HfZr2VN4 (Pmm2)

The starting structure is that of ZrN (Fm-3m), with 1/4 of the Zr replaced by V and 1/4 of the Zr replaced by Hf in one ordered arrangement.

Method
PBE: plane-wave DFT (VASP), gave the structure
PET-OMat-S: machine-learned potential, relaxed for itself
r2SCAN: meta-GGA DFT (VASP), at the PBE geometry
LDA: plane-wave DFT (GPAW), at the PBE geometry

Computing times, on virtual CPUs of a shared server
Method | k-points | One run
PBE (VASP) | 12×9×6 | not given
LDA (GPAW) | 12×9×6 | 5.9 min on 8 CPUs
r2SCAN (VASP) | 12×9×6 | not given
PET-OMat-S | n/a | under 1 s on 1 CPU
One run is the wall time to compute the 8-atom cell from scratch, at fixed geometry with those k-points, plus any analysis of its bands, orbitals and charges, which differs between methods.

The density of states is a broadened average over interpolated bands, and can be 20% or more from the value at the Fermi level itself. Bulk HfZr2VN4 was computed with parallel spins. At its relaxed geometry under PBE, one antiparallel start ends within 15 meV per magnetic atom, so the true order is left open.

Structure
The crystal is orthorhombic (Pmm2). Its primitive cell in extended XYZ format, in Å:
8
Lattice="0 0 3.1796 4.5154 0 0 0 6.3304 0" pbc="T T T"
N 0 6.271 0
N 0 3.233 0
N 2.258 4.792 1.59
N 2.258 1.547 1.59
V 0 4.713 1.59
Zr 2.258 3.212 0
Zr 0 1.598 1.59
Hf 2.258 6.287 0

Properties
Property | Method and value
Formation energy (eV/atom) | PBE gives −1.530, PET-OMat-S gives −1.580
Spin moment per atom (μB) | PBE gives 0.18, r2SCAN gives 0.27, LDA gives 0.10
Volume per atom (Å³) | PBE gives 11.36, PET-OMat-S gives 11.34
Bulk modulus (GPa) | PET-OMat-S gives 234
Density of states at E_F (states/eV per atom) | PBE gives 0.44, r2SCAN gives 0.30, LDA gives 0.50

It has no band gap in PBE, and the states at the Fermi level are mainly V d and Zr d.

Stability
At 0 K, PET-OMat-S finds it unstable, with imaginary vibration in a supercell of 32 atoms (down to 109i cm⁻¹).